Relaxed structures: Tl3SeF

Films of Tl3SeF with (010) faces were cut to different thicknesses. Each has the bulk's composition, and bare surfaces. Indices refer to the conventional cell of the ordered crystal (P21/m). The in-plane lattice was held at the bulk's, and all atoms relaxed.

Tl3SeF (P21/m), relaxed in PBEsol (GPAW):
{"group": "P2_1/m", "cell": {"a": 7.605, "b": 4.22, "c": 8.446, "beta": 94.81}, "sites": [["F", "2e", 0.4035, 0.75, 0.4016], ["Se", "2e", 0.2387, 0.75, 0.8964], ["Tl", "2e", 0.0265, 0.75, 0.2039], ["Tl", "2e", 0.2846, 0.25, 0.5386], ["Tl", "2e", 0.3789, 0.25, 0.15]]}

The (010) surface of Tl3SeF (P21/m), 4.2 Å film, relaxed in r2SCAN (VASP):
10
Lattice="8.8194 -0.0825 0 -0.7753 7.712 0 0 0 15.1142" pbc="T T F"
Tl 0.851 3.462 5.911
Tl 4.967 2.759 6.203
Tl 6.818 6.696 6.188
Se 7.586 1.741 7.45
F 5.324 4.797 7.527
F 2.72 2.832 7.587
Se 0.458 5.888 7.665
Tl 1.226 0.934 8.926
Tl 3.077 4.87 8.911
Tl 7.193 4.167 9.204

The (010) surface of Tl3SeF (P21/m), 4.2 Å film, relaxed in PBEsol (GPAW):
10
Lattice="8.4569 0.0192 0 -0.6558 7.5722 0 0 0 15.1142" pbc="T T F"
Tl 0.93 3.452 5.96
Tl 4.723 2.821 6.111
Tl 6.675 6.653 6.145
Se 7.262 1.816 7.321
F 5.109 4.874 7.421
F 2.692 2.717 7.693
Se 0.539 5.776 7.793
Tl 1.127 0.939 8.969
Tl 3.078 4.77 9.003
Tl 6.871 4.139 9.154

The (010) surface of Tl3SeF (P21/m), 6.3 Å film, relaxed in r2SCAN (VASP):
15
Lattice="8.8194 -0.0825 0 -0.7753 7.712 0 0 0 17.2285" pbc="T T F"
Tl 6.365 6.8 5.872
Se 0.181 5.744 6.443
F 4.929 4.818 6.51
Tl 4.825 2.413 6.686
Tl 0.867 2.959 6.67
Se 7.37 1.915 8.614
F 3.344 3.202 8.614
Tl 7.027 4.913 8.614
Tl 3.62 5.63 8.614
Tl 0.791 7.677 8.614
Tl 4.825 2.413 10.543
Tl 0.867 2.959 10.558
F 4.929 4.818 10.719
Se 0.181 5.744 10.786
Tl 6.365 6.8 11.356

The (010) surface of Tl3SeF (P21/m), 6.3 Å film, relaxed in PBEsol (GPAW):
15
Lattice="8.4569 0.0192 0 -0.6558 7.5722 0 0 0 17.2285" pbc="T T F"
Tl 6.107 6.791 6.039
F 4.73 4.736 6.48
Se 0.297 5.661 6.487
Tl 4.64 2.374 6.724
Tl 1.004 2.897 6.704
Tl 1.513 0.027 8.614
Se 7.128 1.976 8.614
F 3.048 3.233 8.614
Tl 6.847 4.92 8.614
Tl 3.519 5.63 8.614
Tl 4.64 2.374 10.504
Tl 1.004 2.897 10.525
F 4.73 4.736 10.749
Se 0.297 5.661 10.742
Tl 6.107 6.791 11.189

The (010) surface of Tl3SeF (P21/m), 8.5 Å film, relaxed in r2SCAN (VASP):
20
Lattice="8.8194 -0.0825 0 -0.7753 7.712 0 0 0 19.3427" pbc="T T F"
Tl 6.813 6.758 5.877
Tl 0.963 2.685 6.138
Tl 5.209 2.479 6.207
F 5.456 4.819 6.977
Se 0.408 5.45 7.002
F 3.152 2.875 7.506
Se 7.593 1.296 8.022
Tl 3.21 5.11 8.452
Tl 1.699 0.184 8.736
Tl 7.152 4.387 8.858
Tl 0.892 3.243 10.484
Tl 6.345 7.445 10.607
Tl 4.834 2.52 10.89
Se 0.451 6.333 11.32
F 4.893 4.754 11.837
Se 7.636 2.179 12.341
F 2.588 2.81 12.366
Tl 2.835 5.151 13.135
Tl 7.081 4.944 13.204
Tl 1.231 0.871 13.466

The (010) surface of Tl3SeF (P21/m), 8.5 Å film, relaxed in PBEsol (GPAW):
20
Lattice="8.4569 0.0192 0 -0.6558 7.5722 0 0 0 19.3427" pbc="T T F"
Tl 6.478 6.877 5.96
Tl 0.807 2.654 6.054
Tl 5.132 2.632 6.174
Se 0.417 5.425 6.931
F 5.204 4.933 7.045
F 2.98 2.761 7.293
Se 7.284 1.439 8.142
Tl 2.969 4.889 8.552
Tl 1.674 0.232 8.694
Tl 6.946 4.539 8.88
Tl 0.855 3.053 10.463
Tl 6.127 7.36 10.648
Tl 4.832 2.702 10.791
Se 0.517 6.153 11.201
F 4.821 4.83 12.05
F 2.597 2.659 12.297
Se 7.384 2.167 12.411
Tl 2.669 4.96 13.169
Tl 6.994 4.938 13.288
Tl 1.324 0.715 13.383
